Crystal record: MgScPt (P-62m)

The starting structure is a calculated one from the Open Quantum Materials Database.

How was it computed?
r2SCAN: meta-GGA DFT (our DFT code), gave the structure
HSE06: hybrid DFT (our DFT code), at the r2SCAN geometry
PBEsol: plane-wave DFT (our DFT code), relaxed for itself
PET-OMat-S: machine-learned potential, relaxed for itself

Computing times, on virtual CPUs of a shared Intel Xeon server
Method | k-points | One run
r2SCAN (our DFT code) | 5×5×8 | 1.7 min on 1 CPU
r2SCAN (VASP) | 5×5×8 | not given
PBEsol (our DFT code) | 5×5×8 | 39 s on 1 CPU
r2SCAN+SOC (our DFT code) | 5×5×8 | 1.7 min on 2 CPUs
HSE06 (our DFT code) | 5×5×8 | 87 s on 6 CPUs
HSE03 (our DFT code) | 5×5×8 | 76 s on 6 CPUs
PET-OMat-S | n/a | under 1 s on 1 CPU
One run is the wall time to compute the 9-atom cell from scratch, at fixed geometry with those k-points, plus any analysis of its bands, orbitals and charges, which differs between methods.

HSE06 tends to make a metal's bands too wide and its moments too large, so a GGA is often nearer to measurement. The density of states is a broadened average over interpolated bands, and can be 20% or more from the value at the Fermi level itself.

Where are the atoms?
The crystal is hexagonal (P-62m). Its primitive cell in POSCAR format:
MgScPt
1.0
7.0598 0 0
-3.5299 6.1139 0
0 0 3.9378
Mg Sc Pt
3 3 3
Direct
0 0.2515 0.5
0.2515 0 0.5
0.7485 0.7485 0.5
0 0.5925 0
0.5925 0 0
0.4075 0.4075 0
0 0 0
0.6667 0.3333 0.5
0.3333 0.6667 0.5

What is known of its stability?
At 0 K, PBEsol finds no imaginary vibration at the zone centre.

What does the calculation predict?
Property | r2SCAN | HSE06 | PBEsol | PET-OMat-S
Formation energy (eV/atom) | −0.950 | n/a | −0.847 | −0.879
Volume per atom (Å³) | 18.89 | n/a | 18.56 | 19.17
Bulk modulus (GPa) | n/a | n/a | 103 | 94
Density of states at E_F (states/eV per atom) | 0.72 | 0.55 | 0.80 | n/a
Highest phonon at Γ (cm⁻¹) | n/a | n/a | 343 | 324

It has no band gap in r2SCAN. It has none in HSE06 or HSE03 either.